Computed properties of AgAuIn2 (Amm2)

AgAuIn2 was built from AgZnIn2 (Amm2) by replacing Zn by Au.

r2SCAN: meta-GGA DFT (our DFT code), gave the structure
PBEsol: plane-wave DFT (our DFT code), relaxed for itself

Computing times, on virtual CPUs of a shared AMD EPYC server
Method | k-points | One run
r2SCAN (our DFT code) | 8×10×10 | 92 s on 1 CPU
PBEsol (our DFT code) | 8×10×10 | 53 s on 1 CPU
mBEEF (VASP) | 8×10×10 | not given
r2SCAN+SOC (our DFT code) | 8×10×10 | 80 s on 2 CPUs
HSE06 (our DFT code) | 7×8×8 | 80 s on 4 CPUs
HSEsol (our DFT code) | 7×8×8 | 87 s on 4 CPUs
One run is the wall time to compute the 4-atom cell from scratch, at fixed geometry with those k-points, plus any analysis of its bands, orbitals and charges, which differs between methods.

The plasma energy is the unscreened one, from the bands' slopes on the Fermi surface, which was sampled on a fine grid of its own, and not on the k-mesh. It is not the plasmon's energy, which is shifted by transitions between bands. Among metals that have been measured, Drude fits to optical data mostly come within 10% of such values for simple and noble metals. They are up to about 40% lower for transition metals and their compounds, and lower still for strongly correlated ones. The mean over directions is a root mean square. Spin-orbit coupling can matter with Au: in tests on metals with 5d elements, it lowered the plasma energy by 5% typically and 17% at most. The product ρλ of resistivity and mean free path follows from the Fermi surface alone, which was sampled on a fine grid of its own, and not on the k-mesh. It assumes one mean free path λ for all electrons, and gives neither ρ nor λ by itself. The smaller it is, the less resistivity a thin film's or wire's surfaces add. As a guide to real films it is rough: among metals that have been measured, fits to resistivity against thickness match it for some, and are larger for most, at times tenfold. The mean over directions is a harmonic one. Spin-orbit coupling can matter with Au: in tests on W and Pt, it raised ρλ by 10 to 25%.

The crystal is orthorhombic (Amm2). Its primitive cell in extended XYZ format, in Å:
4
Lattice="4.3578 0 0 0 1.7965 5.3865 0 -1.7965 5.3865" pbc="T T T"
Au 2.179 0 9.05
Ag 0 0 0.125
In 0 0 2.966
In 2.179 0 6.21

At 0 K, PBEsol finds an imaginary vibration in a supercell of 192 atoms, which may only come from too few k-points.

Formation energy (eV/atom): r2SCAN gives −0.141, PBEsol gives −0.132
Volume per atom (Å³): r2SCAN gives 21.08, PBEsol gives 20.41
Drude plasma energy (mean over directions), in eV: r2SCAN gives 7.51, PBEsol gives 7.57
Resistivity times mean free path, ρλ (mean over directions), in 10⁻¹⁶ Ω m²: r2SCAN gives 11.26, PBEsol gives 10.59

It has no band gap in r2SCAN. It has none in HSE06 or HSEsol either.